Relaxed structures: WMoSiGe3

In WMoSiGe3, a fraction x of the W atoms was replaced by Nb. Every composition used one cell of 12 atoms with 2 of these sites, and the atoms and the lattice relaxed.

WMoSiGe3 (Amm2), relaxed in r2SCAN (VASP):
{"group": "Amm2", "cell": {"a": 4.657, "b": 4.663, "c": 8.092}, "sites": [["Ge", "2a", 0, 0, 0.3373], ["Ge", "2b", 0.5, 0, 0.1632], ["Ge", "2b", 0.5, 0, 0.8362], ["Mo", "2a", 0, 0, 0.9998], ["Si", "2a", 0, 0, 0.6597], ["W", "2b", 0.5, 0, 0.5038]]}

WMoSiGe3 (Amm2), relaxed in PBEsol (VASP):
{"group": "Amm2", "cell": {"a": 4.634, "b": 4.639, "c": 8.096}, "sites": [["Ge", "2a", 0, 0, 0.3367], ["Ge", "2b", 0.5, 0, 0.1635], ["Ge", "2b", 0.5, 0, 0.8359], ["Mo", "2a", 0, 0, 0.9995], ["Si", "2a", 0, 0, 0.6604], ["W", "2b", 0.5, 0, 0.5039]]}

WMoSiGe3 (Amm2), relaxed in LDA (GPAW):
{"group": "Amm2", "cell": {"a": 4.601, "b": 4.607, "c": 8.047}, "sites": [["Ge", "2a", 0, 0, 0.3367], ["Ge", "2b", 0.5, 0, 0.1635], ["Ge", "2b", 0.5, 0, 0.8359], ["Mo", "2a", 0, 0, 0.9996], ["Si", "2a", 0, 0, 0.6606], ["W", "2b", 0.5, 0, 0.5037]]}

WMoSiGe3 (Amm2), relaxed in r2SCAN-L (VASP):
{"group": "Amm2", "cell": {"a": 4.678, "b": 4.684, "c": 8.141}, "sites": [["Ge", "2a", 0, 0, 0.3376], ["Ge", "2b", 0.5, 0, 0.1627], ["Ge", "2b", 0.5, 0, 0.8366], ["Mo", "2a", 0, 0, 0.9998], ["Si", "2a", 0, 0, 0.6591], ["W", "2b", 0.5, 0, 0.5041]]}

NbWMo2Si2Ge6 (Imm2), relaxed in PBEsol (VASP):
{"group": "Imm2", "cell": {"a": 4.652, "b": 9.305, "c": 8.176}, "sites": [["Ge", "2a", 0, 0, 0.1644], ["Ge", "2a", 0, 0, 0.8349], ["Ge", "2b", 0, 0.5, 0.1636], ["Ge", "2b", 0, 0.5, 0.8353], ["Ge", "4d", 0, 0.249, 0.3368], ["Mo", "4d", 0, 0.2508, 0.0001], ["Nb", "2b", 0, 0.5, 0.5026], ["Si", "4d", 0, 0.248, 0.6609], ["W", "2a", 0, 0, 0.5035]]}

NbWMo2Si2Ge6 (Imm2), relaxed in LDA (GPAW):
{"group": "Imm2", "cell": {"a": 4.621, "b": 9.242, "c": 8.12}, "sites": [["Ge", "2a", 0, 0, 0.1646], ["Ge", "2a", 0, 0, 0.8365], ["Ge", "2b", 0, 0.5, 0.1649], ["Ge", "2b", 0, 0.5, 0.8357], ["Ge", "4d", 0, 0.251, 0.6631], ["Mo", "4d", 0, 0.2492, 0], ["Nb", "2a", 0, 0, 0.4975], ["Si", "4d", 0, 0.252, 0.339], ["W", "2b", 0, 0.5, 0.4966]]}

NbWMo2Si2Ge6 (Imm2), relaxed in r2SCAN-L (VASP):
{"group": "Imm2", "cell": {"a": 4.699, "b": 9.398, "c": 8.229}, "sites": [["Ge", "2a", 0, 0, 0.1637], ["Ge", "2a", 0, 0, 0.8373], ["Ge", "2b", 0, 0.5, 0.1646], ["Ge", "2b", 0, 0.5, 0.8362], ["Ge", "4d", 0, 0.2511, 0.6624], ["Mo", "4d", 0, 0.2491, 0.9997], ["Nb", "2a", 0, 0, 0.4971], ["Si", "4d", 0, 0.2524, 0.3404], ["W", "2b", 0, 0.5, 0.4961]]}

NbMoSiGe3 (Amm2), relaxed in r2SCAN (VASP):
{"group": "Amm2", "cell": {"a": 4.702, "b": 4.704, "c": 8.257}, "sites": [["Ge", "2a", 0, 0, 0.3373], ["Ge", "2b", 0.5, 0, 0.1643], ["Ge", "2b", 0.5, 0, 0.8345], ["Mo", "2a", 0, 0, 0.0005], ["Nb", "2b", 0.5, 0, 0.5026], ["Si", "2a", 0, 0, 0.6609]]}

NbMoSiGe3 (Amm2), relaxed in PBEsol (VASP):
{"group": "Amm2", "cell": {"a": 4.673, "b": 4.676, "c": 8.244}, "sites": [["Ge", "2a", 0, 0, 0.337], ["Ge", "2b", 0.5, 0, 0.1643], ["Ge", "2b", 0.5, 0, 0.8345], ["Mo", "2a", 0, 0, 0.0004], ["Nb", "2b", 0.5, 0, 0.5025], ["Si", "2a", 0, 0, 0.6614]]}

NbMoSiGe3 (Amm2), relaxed in LDA (GPAW):
{"group": "Amm2", "cell": {"a": 4.641, "b": 4.643, "c": 8.188}, "sites": [["Ge", "2a", 0, 0, 0.3372], ["Ge", "2b", 0.5, 0, 0.1641], ["Ge", "2b", 0.5, 0, 0.8346], ["Mo", "2a", 0, 0, 0.0004], ["Nb", "2b", 0.5, 0, 0.5023], ["Si", "2a", 0, 0, 0.6614]]}

NbMoSiGe3 (Amm2), relaxed in r2SCAN-L (VASP):
{"group": "Amm2", "cell": {"a": 4.721, "b": 4.724, "c": 8.299}, "sites": [["Ge", "2a", 0, 0, 0.3375], ["Ge", "2b", 0.5, 0, 0.1643], ["Ge", "2b", 0.5, 0, 0.8346], ["Mo", "2a", 0, 0, 0.0006], ["Nb", "2b", 0.5, 0, 0.5029], ["Si", "2a", 0, 0, 0.66]]}
